Tetragonal Pb2YFe3O8 from first principles

This crystal was built from Ba2YFe3O8 (P4/mmm) by replacing Ba by Pb.

Method
The geometry is from r2SCAN (VASP, 520 eV cutoff) under symmetry constraints. Single-point runs followed with GAM (VASP). Values from PBEsol (Quantum ESPRESSO) and the machine-learned potential PET-OMat-S follow a separate relaxation.

Computing times, on virtual CPUs of a shared Intel Xeon server
Method | k-points | One run
r2SCAN (VASP) | 9×9×3 | not given
r2SCAN (GPAW) | 9×9×3 | 9.1 min on 8 CPUs
PBEsol (Quantum ESPRESSO) | 9×9×3 | not given
GAM (VASP) | 9×9×3 | not given
HSE06 (VASP) | 5×5×2 | not given
PET-OMat-S | n/a | under 1 s on 1 CPU
PBEsol+DMFT (w2dynamics) | 10×10×4 | not given
One run is the wall time to compute the 14-atom cell from scratch, at fixed geometry with those k-points, plus any analysis of its bands, orbitals and charges, which differs between methods. DMFT's k-points and times are for primitive cells, which can have fewer atoms, and one run covers its bands and all the iterations of its loop.

r2SCAN tends to overstate a metal's moments. r2SCAN often misses the gap of magnetic compounds like this one. GAM is a nonseparable gradient functional of the Minnesota family, made for molecules, including those with transition metals. The density of states is a broadened average over interpolated bands, and can be 20% or more from the value at the Fermi level itself. The spins were started parallel, and another order may lie lower.

Structure
The crystal is tetragonal (P4/mmm). Its primitive cell in extended XYZ format, in Å:
14
Lattice="0 0 3.8614 -3.8614 0 0 0 -11.8797 0" pbc="T T T"
O -1.931 -5.94 0
O 0 -5.94 1.931
O -1.931 -3.806 1.931
O -1.931 -8.074 1.931
O -1.931 -1.389 0
O -1.931 -10.49 0
O 0 -1.389 1.931
O 0 -10.49 1.931
Fe -1.931 -5.94 1.931
Fe -1.931 -1.939 1.931
Fe -1.931 -9.94 1.931
Y 0 0 0
Pb 0 -4.094 0
Pb 0 -7.786 0

Properties
Property | Method and value
Formation energy (eV/atom) | r2SCAN gives −1.890
Spin moment per atom (μB) | r2SCAN gives 1.04, PBEsol gives 0.75, GAM gives 1.02
Volume per atom (Å³) | r2SCAN gives 12.65, PET-OMat-S gives 13.09
Density of states within 0.4 eV of E_F (states/eV per atom) | r2SCAN gives 0.19, PBEsol gives 0.41, GAM gives 0.28

It has no band gap in r2SCAN, and the states at the Fermi level are mainly Fe d. Dynamical mean-field theory (PBEsol+DMFT in w2dynamics; U = 7.2 eV and J = 0.82 eV on Fe d; a static U of 8 eV on O p) describes the paramagnet at 600 K. Such results depend on U and J, and a gap is typically 0.6 eV off. The paramagnet is an insulator, whose gap is set by a wide band with few states. It has a gap of about 1.5 eV and unscreened d moments of up to 4.7 μB.

Stability
At 0 K, PET-OMat-S finds it unstable, with imaginary vibration at the zone centre (down to 64i cm⁻¹).